Relaxed structures: Ge

In pure Ge, one Ge atom in 32 (site 1 of 2) was replaced by In or Sb. All runs used one cell of 32 atoms, in which the atoms and the lattice relaxed.

Ge (P63/mmc), relaxed in SCAN (VASP):
{"group": "P6_3/mmc", "cell": {"a": 4.011, "c": 13.144}, "sites": [["Ge", "4e", 0, 0, 0.0933], ["Ge", "4f", "1/3", "2/3", 0.6558]]}

In substituting for Ge (site 1 of 2) in Ge (P63/mmc), 1 in 32, relaxed in r2SCAN (VASP):
{"group": "P3m1", "cell": {"a": 8.036, "c": 13.236}, "sites": [["Ge", "1a", 0, 0, 0.0938], ["Ge", "1a", 0, 0, 0.6022], ["Ge", "1a", 0, 0, 0.9073], ["Ge", "1b", "1/3", "2/3", 0.6555], ["Ge", "1b", "1/3", "2/3", 0.8438], ["Ge", "1c", "2/3", "1/3", 0.1555], ["Ge", "1c", "2/3", "1/3", 0.3436], ["Ge", "3d", 0, 0.5, 0.907], ["Ge", "3d", 0.0022, 0.5011, 0.4061], ["Ge", "3d", 0.1686, 0.3371, 0.1547], ["Ge", "3d", 0.1717, 0.3433, 0.3398], ["Ge", "3d", 0.3343, 0.1671, 0.6587], ["Ge", "3d", 0.3351, 0.1675, 0.8453], ["Ge", "3d", 0.5002, 0.0004, 0.5931], ["Ge", "3d", 0.5002, 0.0004, 0.0914], ["In", "1a", 0, 0, 0.4098]]}

In substituting for Ge (site 1 of 2) in Ge (P63/mmc), 1 in 32, relaxed in rev-vdW-DF2 (CP2K):
{"group": "P3m1", "cell": {"a": 8.184, "c": 13.477}, "sites": [["Ge", "1a", 0, 0, 0.0939], ["Ge", "1a", 0, 0, 0.602], ["Ge", "1a", 0, 0, 0.9074], ["Ge", "1b", "1/3", "2/3", 0.6557], ["Ge", "1b", "1/3", "2/3", 0.8439], ["Ge", "1c", "2/3", "1/3", 0.1556], ["Ge", "1c", "2/3", "1/3", 0.3437], ["Ge", "3d", 0.0022, 0.5011, 0.4065], ["Ge", "3d", 0.1688, 0.3376, 0.1545], ["Ge", "3d", 0.1714, 0.3428, 0.3395], ["Ge", "3d", 0.3344, 0.1672, 0.6589], ["Ge", "3d", 0.3352, 0.1676, 0.8454], ["Ge", "3d", 0.5, 0, 0.9068], ["Ge", "3d", 0.5001, 0.0002, 0.5932], ["Ge", "3d", 0.5004, 0.0009, 0.0911], ["In", "1a", 0, 0, 0.4103]]}

Sb substituting for Ge (site 1 of 2) in Ge (P63/mmc), 1 in 32, relaxed in r2SCAN (VASP):
{"group": "P3m1", "cell": {"a": 8.094, "c": 13.19}, "sites": [["Ge", "1a", 0, 0, 0.094], ["Ge", "1a", 0, 0, 0.6066], ["Ge", "1a", 0, 0, 0.9069], ["Ge", "1b", "1/3", "2/3", 0.6565], ["Ge", "1b", "1/3", "2/3", 0.8455], ["Ge", "1c", "2/3", "1/3", 0.1536], ["Ge", "1c", "2/3", "1/3", 0.3426], ["Ge", "3d", 0.0012, 0.5006, 0.5945], ["Ge", "3d", 0.1679, 0.3359, 0.1517], ["Ge", "3d", 0.1773, 0.3547, 0.3394], ["Ge", "3d", 0.334, 0.167, 0.8462], ["Ge", "3d", 0.338, 0.169, 0.6577], ["Ge", "3d", 0.5, 0, 0.9062], ["Ge", "3d", 0.5004, 0.0008, 0.0919], ["Ge", "3d", 0.5017, 0.0034, 0.4083], ["Sb", "1a", 0, 0, 0.4066]]}

Sb substituting for Ge (site 1 of 2) in Ge (P63/mmc), 1 in 32, relaxed in SCAN (VASP):
{"group": "P3m1", "cell": {"a": 8.109, "c": 13.203}, "sites": [["Ge", "1a", 0, 0, 0.094], ["Ge", "1a", 0, 0, 0.6068], ["Ge", "1a", 0, 0, 0.9068], ["Ge", "1b", "1/3", "2/3", 0.6564], ["Ge", "1b", "1/3", "2/3", 0.8454], ["Ge", "1c", "2/3", "1/3", 0.1532], ["Ge", "1c", "2/3", "1/3", 0.3423], ["Ge", "3d", 0, 0.5, 0.906], ["Ge", "3d", 0.0011, 0.5006, 0.5948], ["Ge", "3d", 0.1678, 0.3356, 0.1516], ["Ge", "3d", 0.1771, 0.3542, 0.3396], ["Ge", "3d", 0.3339, 0.167, 0.8463], ["Ge", "3d", 0.338, 0.169, 0.6577], ["Ge", "3d", 0.5004, 0.0008, 0.0917], ["Ge", "3d", 0.5019, 0.0038, 0.4085], ["Sb", "1a", 0, 0, 0.4067]]}

Sb substituting for Ge (site 1 of 2) in Ge (P63/mmc), 1 in 32, relaxed in rev-vdW-DF2 (CP2K):
{"group": "P3m1", "cell": {"a": 8.238, "c": 13.411}, "sites": [["Ge", "1a", 0, 0, 0.0935], ["Ge", "1a", 0, 0, 0.6079], ["Ge", "1a", 0, 0, 0.9064], ["Ge", "1b", "1/3", "2/3", 0.6565], ["Ge", "1b", "1/3", "2/3", 0.8457], ["Ge", "1c", "2/3", "1/3", 0.1529], ["Ge", "1c", "2/3", "1/3", 0.3421], ["Ge", "3d", 0.0014, 0.5007, 0.5947], ["Ge", "3d", 0.1676, 0.3352, 0.1512], ["Ge", "3d", 0.177, 0.354, 0.3394], ["Ge", "3d", 0.3343, 0.1671, 0.8464], ["Ge", "3d", 0.3386, 0.1693, 0.6576], ["Ge", "3d", 0.5, 0, 0.9062], ["Ge", "3d", 0.5004, 0.0007, 0.0919], ["Ge", "3d", 0.5019, 0.0039, 0.4084], ["Sb", "1a", 0, 0, 0.4075]]}
